Monoclinic Zr2TiSnS8 from first principles

The starting structure is that of ZrTiS4 (P-3m1), with half of the Ti replaced by Sn in one ordered arrangement.

How was it computed?
PBE+D3(BJ): plane-wave DFT (VASP), gave the structure
rSCAN: meta-GGA DFT (GPAW), at the PBE+D3(BJ) geometry

Computing times, on virtual CPUs of a shared server
Method | k-points | One run
PBE+D3(BJ) (VASP) | 6×9×3 | not given
rSCAN (GPAW) | 6×9×3 | 5.2 min on 8 CPUs
One run is the wall time to compute the 12-atom cell from scratch, at fixed geometry with those k-points, plus any analysis of its bands, orbitals and charges, which differs between methods.

The density of states is a broadened average over interpolated bands, and can be 20% or more from the value at the Fermi level itself. The formation energy's elemental references include the S8 molecule.

Where are the atoms?
The crystal is monoclinic, P2/m (No. 10), with a = 6.265 Å, b = 3.577 Å, c = 11.290 Å, β = 90.5°. Its sites are S 2n (0.181, 1/2, 0.1270), 2n (0.170, 1/2, 0.6310), 2m (0.331, 0, 0.3691), 2m (0.651, 0, 0.1237); Ti 1e (1/2, 1/2, 0); Zr 1c (0, 0, 1/2), 1h (1/2, 1/2, 1/2); Sn 1a (0, 0, 0).

What does the calculation predict?
Formation energy (eV/atom): PBE+D3(BJ) gives −1.273
Volume per atom (Å³): PBE+D3(BJ) gives 21.09
Density of states within 0.4 eV of E_F (states/eV per atom): PBE+D3(BJ) gives 0.13, rSCAN gives 0.08

It has no band gap in PBE+D3(BJ), and the states at the Fermi level are mainly S p and Ti d. The tight-binding model GFN1-xTB has no result, as it failed a test of convergence.

What is known of its stability?
At 0 K, local-orbital LDA in the program CP2K finds it unstable, with imaginary vibration at the zone centre (down to 90i cm⁻¹).